Relaxed structures: WMoCuAl5

One point defect at a time was put into WMoCuAl5: Al vacancy (next to 6 Al, 2 Cu, 2 Mo and 2 W); Al-on-W antisite. The perfect cell has 32 atoms. Its lattice was held, and the atoms relaxed.

A neutral Al vacancy (next to 6 Al, 2 Cu, 2 Mo and 2 W) in WMoCuAl5 (P4/mmm), 32-atom cell, relaxed in PBE (VASP):
{"group": "Imm2", "cell": {"a": 7.557, "b": 7.557, "c": 16.582}, "sites": [["Al", "2a", 0, 0, 0.1188], ["Al", "2a", 0, 0, 0.6185], ["Al", "2a", 0, 0, 0.8803], ["Al", "2b", 0, 0.5, 0.1199], ["Al", "2b", 0, 0.5, 0.3804], ["Al", "2b", 0, 0.5, 0.6207], ["Al", "2b", 0, 0.5, 0.8792], ["Al", "4d", 0, 0.2425, 0.2546], ["Al", "4d", 0, 0.2474, 0.7526], ["Al", "8e", 0.2368, 0.2323, 0.381], ["Al", "8e", 0.25, 0.2486, 0.1199], ["Cu", "4c", 0.2409, 0, 0.4985], ["Cu", "4c", 0.2459, 0, 0.9948], ["Mo", "4c", 0.2446, 0.5, 0.747], ["Mo", "4c", 0.2472, 0.5, 0.2491], ["W", "4d", 0, 0.253, 0.9997], ["W", "4d", 0, 0.256, 0.5026]]}

A neutral Al-on-W antisite in WMoCuAl5 (P4/mmm), 32-atom cell, relaxed in PBE (VASP):
{"group": "I4/mmm", "cell": {"a": 7.557, "c": 16.582}, "sites": [["Al", "2b", 0, 0, 0.5], ["Al", "4d", 0, 0.5, 0.25], ["Al", "4e", 0, 0, 0.251], ["Al", "16n", 0, 0.2494, 0.1187], ["Al", "16n", 0, 0.2545, 0.378], ["Cu", "8h", 0.2429, 0.2429, 0.5], ["Mo", "8f", 0.25, 0.25, 0.25], ["W", "2a", 0, 0, 0], ["W", "4c", 0, 0.5, 0]]}
